Computed properties of CsTlCu2Br3Cl (P1)

CsTlCu2Br3Cl was built from CsTlCu2Cl4 (I222) by replacing 75% of the Cl by Br in an ordered pattern.

The DFT code relaxed the cell in r2SCAN, with the DFT code's soft PAW datasets, plane waves to 500 eV, Gaussian smearing of 0.02 eV. A copy was also relaxed with the hybrid HSE06 and PBEsol.

Computing times, on virtual CPUs of a shared AMD EPYC server
Method | k-points | One run
r2SCAN | 5×5×5 | 3.1 min on 1 CPU
PBEsol | 5×5×5 | 2.4 min on 1 CPU
HSE06 | 3×3×3 | 1.9 min on 1 CPU
One run is the wall time to compute the 8-atom cell from scratch, at fixed geometry with those k-points, plus any analysis of its bands, orbitals and charges, which differs between methods. Semilocal runs correct the energies, forces and stresses of HSE06 for a coarse k-mesh, and a single run's time leaves them out.

Spin-orbit coupling is left out of the properties listed below, though the crystal holds Tl. The formation energy's elemental references include the Br2 molecule.

The crystal is triclinic (P1). Its primitive cell in POSCAR format:
CsTlCu2Br3Cl
1.0
-3.7348 4.3189 4.1327
4.0971 -4.0946 4.2307
3.6987 4.0651 -3.9198
Cl Br Cu Cs Tl
1 3 2 1 1
Direct
0.1359 0.9996 0.531
0.4816 0.5915 0.4826
0.8937 0.4176 0.897
0.5217 0.0009 0.1185
0.6629 0.1641 0.5152
0.3485 0.8446 0.5104
0.9999 0.9983 0.0027
0.4559 0.4834 0.9426

Band gap (eV): r2SCAN gives 2.84, HSE06 gives 4.08, PBEsol gives 2.55
Formation energy (eV/atom): r2SCAN gives −1.038, HSE06 gives −1.040, PBEsol gives −0.873
Volume per atom (Å³): r2SCAN gives 34.08, HSE06 gives 36.69, PBEsol gives 32.70
Bulk modulus (GPa): PBEsol gives 9
Harmonic-mean electron mass (m_e): PBEsol gives 0.656

In r2SCAN the gap is indirect; the valence edge is mainly Cu d; the conduction edge is mainly Tl p.

At 0 K, r2SCAN finds no imaginary vibration at the zone centre, though PBEsol finds a vibration that is very soft or unstable.